Tetragonal In2TiMoO6 from first principles

In2TiMoO6 was derived from Ag2TiMoO6 (P4/mmm; itself made from AgNbO3 by substitution) by replacing Ag by Li, then replacing Li by In.

We optimised the atoms and lattice with plane-wave PBE in Quantum ESPRESSO, keeping the symmetry. For comparison we relaxed it with the machine-learned potential MACE-MPA-0 and AM05 (VASP).

Computing times, on virtual CPUs of a shared Intel Xeon (Granite Rapids) server
Method | k-points | One run
PBE (Quantum ESPRESSO) | 8×8×4 | 2.4 min on 6 CPUs
AM05 (VASP) | 8×8×4 | not given
r2SCAN (VASP) | 8×8×4 | not given
MACE-MPA-0 | n/a | under 1 s on 1 CPU
One run is the wall time to compute the 10-atom cell from scratch, at fixed geometry with those k-points, plus any analysis of its bands, orbitals and charges, which differs between methods.

A machine-learned potential finds that this structure, once disturbed, distorts and gains at least 85 meV per atom. The density of states is a broadened average over interpolated bands, and can be 20% or more from the value at the Fermi level itself.

Property | Method and value
Formation energy (eV/atom) | PBE gives −1.779
Volume per atom (Å³) | PBE gives 12.49, MACE-MPA-0 gives 12.98, AM05 gives 12.09
Density of states at E_F (states/eV per atom) | PBE gives 0.47, AM05 gives 0.46

It has no band gap in PBE, and the states at the Fermi level are mainly In s, Mo d and O p. With 11×11×6 k-points in place of 8×8×4, PBE gives a density of states at E_F of 0.42 states/eV per atom.

At 0 K, PBE in our DFT code finds it unstable, with imaginary vibration at the zone centre (down to 117i cm⁻¹).

The crystal is tetragonal (P4/mmm). Its primitive cell in JSON:
{"lattice_angstrom": [[3.9584, 0.0, 0.0], [0.0, 3.9584, 0.0], [0.0, 0.0, 7.9716]], "species": ["O", "O", "O", "O", "O", "O", "Ti", "Mo", "In", "In"], "fractional": [[0.0, 0.0, 0.2553], [0.5, 0.0, 0.0], [0.0, 0.5, 0.0], [0.0, 0.0, 0.7447], [0.5, 0.0, 0.5], [0.0, 0.5, 0.5], [0.0, 0.0, 0.0], [0.0, 0.0, 0.5], [0.5, 0.5, 0.2297], [0.5, 0.5, 0.7703]]}